Computed properties of TiPtSi2 (Pmc21)

This crystal was derived from CoPtSi2 (Pmc21; itself made from PtSi by substitution) by replacing Co by Ti.

GPAW relaxed the cell in PBEsol, with GPAW's PBE PAW data sets, plane waves to 650 eV, Gaussian smearing of 0.1 eV.

Computing times, on virtual CPUs of a shared server
Method | k-points | One run
PBEsol (GPAW) | 11×6×7 | 2.3 min on 4 CPUs
One run is the wall time to compute the 8-atom cell from scratch, at fixed geometry with those k-points, plus any analysis of its bands, orbitals and charges, which differs between methods.

The cell's proportions changed by 28% as it relaxed. The density of states is a broadened average over interpolated bands, and can be 20% or more from the value at the Fermi level itself.

The crystal is orthorhombic (Pmc21). Its primitive cell in JSON:
{"lattice_angstrom": [[2.9833, 0.0, 0.0], [0.0, 6.6473, 0.0], [0.0, 0.0, 5.979]], "species": ["Si", "Si", "Si", "Si", "Ti", "Ti", "Pt", "Pt"], "fractional": [[0.5, 0.7824, 0.3275], [0.0, 0.6901, 0.6748], [0.5, 0.2176, 0.8275], [0.0, 0.3099, 0.1748], [0.0, 0.0521, 0.5053], [0.0, 0.9479, 0.0053], [0.5, 0.4275, 0.4924], [0.5, 0.5725, 0.9924]]}

Formation energy (eV/atom): PBEsol gives −0.634
Volume per atom (Å³): PBEsol gives 14.82
Density of states at E_F (states/eV per atom): PBEsol gives 0.58

It has no band gap in PBEsol, and the states at the Fermi level are mainly Ti d and Pt d. The machine-learned potential MACE-MPA-0 has no result, as it relaxes the crystal to another structure.